Crystal record: BaSrLa4Ca2O10 (I422)

BaSrLa4Ca2O10 was built from BaLa2ZnO5 (I4/mcm) by replacing 50% of the Ba by Sr in an ordered pattern, then replacing Zn by Ca.

Method
The geometry is from r2SCAN (our DFT code, 500 eV cutoff) under symmetry constraints. Single-point runs followed with the hybrid HSE06 (VASP). Values from PBEsol (our DFT code) follow a separate relaxation.

Computing times, on virtual CPUs of a shared AMD EPYC server
Method | k-points | One run
r2SCAN (our DFT code) | 4×4×4 | 69 s on 1 CPU
PBEsol (our DFT code) | 4×4×4 | 43 s on 1 CPU
r2SCAN+D3(BJ)-ATM (our DFT code) | 4×4×4 | 37 s on 1 CPU
TASK (VASP) | 4×4×4 | not given
HSE06 (VASP) | 2×2×2 | not given
HISS (our DFT code) | 2×2×2 | 61 s on 1 CPU
One run is the wall time to compute the 18-atom cell from scratch, at fixed geometry with those k-points, plus any analysis of its bands, orbitals and charges, which differs between methods.

A machine-learned potential finds that this structure, once disturbed, distorts and gains at least 46 meV per atom.

Structure
{"space_group": "I422 (No. 97)", "abc_angstrom": [6.925, 6.925, 12.379], "angles": [90, 90, 90], "sites": [["O", "4e", 0, 0, 0.2721], ["O", "16k", 0.3257, 0.1446, 0.12], ["Ca", "4c", 0, 0.5, 0], ["Sr", "2a", 0, 0, 0], ["Ba", "2b", 0, 0, 0.5], ["La", "8j", 0.1757, 0.3243, 0.25]]}

Sr has 8 O at 2.88 Å; La has 8 O at 2.28 to 2.92 Å.

Properties
Property | r2SCAN | HSE06 | PBEsol
Band gap (eV) | 3.49 | 4.48 | 2.98
Formation energy (eV/atom) | −3.229 | n/a | −3.034
Volume per atom (Å³) | 16.49 | n/a | 16.05
Harmonic-mean electron mass (m_e) | 0.794 | n/a | 0.742
Harmonic-mean hole mass (m_e) | 3.40 | n/a | 3.56
Long-wavelength refractive index | 2.05 | n/a | 2.16

In r2SCAN the gap is direct; the valence edge is mainly O p.

Stability
At 0 K, r2SCAN finds it unstable, with imaginary vibration at the zone centre (down to 72i cm⁻¹).